Tetragonal Mn2PdGe from first principles

This crystal was modelled from Mn2PtGe (P4/mmm) by replacing Pt by Pd.

How was it computed?
The geometry is from r2SCAN (our DFT code, 500 eV cutoff) under symmetry constraints. Values from the hybrid HSE06 (our DFT code) and PBEsol (our DFT code) follow a separate relaxation.

Computing times, on virtual CPUs of a shared AMD EPYC server
Method | k-points | One run
r2SCAN (our DFT code) | 9×9×9 | 49 s on 1 CPU
PBEsol (our DFT code) | 9×9×9 | 36 s on 1 CPU
r2SCAN+SOC (VASP) | 9×9×9 | not given
r2SCAN+rVV10 (our DFT code) | 9×9×9 | 34 s on 1 CPU
MS-B86bl (VASP) | 9×9×9 | not given
HSE06 (our DFT code) | 7×7×7 | 70 s on 4 CPUs
HSE03 (our DFT code) | 7×7×7 | 63 s on 4 CPUs
PBEsol+DMFT (w2dynamics) | 16×14×14 | not given
One run is the wall time to compute the 4-atom cell from scratch, at fixed geometry with those k-points, plus any analysis of its bands, orbitals and charges, which differs between methods. DMFT's k-points and times are for primitive cells, which can have fewer atoms, and one run covers its bands and all the iterations of its loop.

r2SCAN tends to overstate a metal's moments. The formation energy's elemental references include antiferromagnetic fcc Mn. HSE06 tends to make a metal's bands too wide and its moments too large, so a GGA is often nearer to measurement. The density of states is a broadened average over interpolated bands, and can be 20% or more from the value at the Fermi level itself. Bulk Mn2PdGe was computed with parallel spins. At its relaxed geometry under PBEsol, the lower of two antiparallel starts ends within 15 meV per magnetic atom, so the true order is left open. That test may not hold for r2SCAN, which finds much larger moments.

Where are the atoms?
The crystal is tetragonal (P4/mmm). Its primitive cell in POSCAR format:
Mn2PdGe
1.0
4.0042 0 0
0 0 -4.0042
0 3.7587 0
Mn Ge Pd
2 1 1
Direct
0 0.5 0.5
0.5 0 0.5
0.5 0.5 0
0 0 0

What does the calculation predict?
Property | Method and value
Formation energy (eV/atom) | r2SCAN gives −0.298, HSE06 gives −0.399, PBEsol gives −0.122
Spin moment per atom (μB) | r2SCAN gives 2.03, HSE06 gives 2.12, PBEsol gives 1.36
Volume per atom (Å³) | r2SCAN gives 15.07, HSE06 gives 15.71, PBEsol gives 13.16
Bulk modulus (GPa) | HSE06 gives 105, PBEsol gives 139
Density of states at E_F (states/eV per atom) | r2SCAN gives 0.48, HSE06 gives 0.30, PBEsol gives 0.82
Shear modulus (GPa) | PBEsol gives 65

It has no band gap in r2SCAN, and the states at the Fermi level are mainly Mn d and Ge p. It has none in HSE06 or HSE03 either. Dynamical mean-field theory (PBEsol+DMFT in w2dynamics; U = 6 eV and J = 0.76 eV on Mn d; U = 5.1 eV and J = 0.7 eV on Pd d) describes the paramagnet at 600 K. Such results depend on U and J. The paramagnet is a bad metal, in which d electrons of Mn scatter too strongly to form quasiparticles, so it has no mass enhancement. It has unscreened d moments of up to 3.6 μB.

What is known of its stability?
At 0 K, r2SCAN finds no imaginary vibration at the zone centre.